Monoclinic Sn3S2Se3Te from first principles

The starting structure is that of SnSSe (P3m1), with 1/3 of the S replaced by Te in one ordered arrangement.

VASP relaxed the cell in PBE+D3(BJ), with PBE PAW potentials (S, Se, Sn_d, Te), a 450 eV cutoff, Gaussian smearing of 0.1 eV.

Computing times, on virtual CPUs of a shared server
Method | k-points | One run
PBE+D3(BJ) (VASP) | 8×8×4 | 4 min on 2 CPUs
One run is the wall time to compute the 9-atom cell from scratch, at fixed geometry with those k-points, plus any analysis of its bands, orbitals and charges, which differs between methods.

The density of states is a broadened average over interpolated bands, and can be 20% or more from the value at the Fermi level itself. The orbitals' densities at the program's own Fermi level add up to more than the PBE+D3(BJ) density of states. Two such values in three are over 10% too low, and some by half. The formation energy's elemental references include the S8 molecule.

Property | PBE+D3(BJ)
Formation energy (eV/atom) | −0.356
Volume per atom (Å³) | 25.75
Density of states at E_F (states/eV per atom) | 0.10

It has no band gap in PBE+D3(BJ), and the states at the Fermi level are mainly Te p and Se p. Local-orbital optB88-vdW in the program SIESTA disagrees on the volume per atom, giving 27.56 Å³.

data_Sn3S2Se3Te
_symmetry_space_group_name_H-M 'Cm'
_symmetry_Int_Tables_number 8
_cell_length_a 13.888
_cell_length_b 3.835
_cell_length_c 8.966
_cell_angle_alpha 90
_cell_angle_beta 103.89
_cell_angle_gamma 90
loop_
_atom_site_label
_atom_site_fract_x
_atom_site_fract_y
_atom_site_fract_z
S1 0.1956 0 0.1523
S2 0.85 0 0.47
Se1 0.2481 0 0.7592
Se2 0.916 0 0.0854
Se3 0.5748 0 0.4184
Sn1 0.5602 0 0.1132
Sn2 0.2191 0 0.4448
Sn3 0.8884 0 0.7726
Te1 0.5477 0 0.7842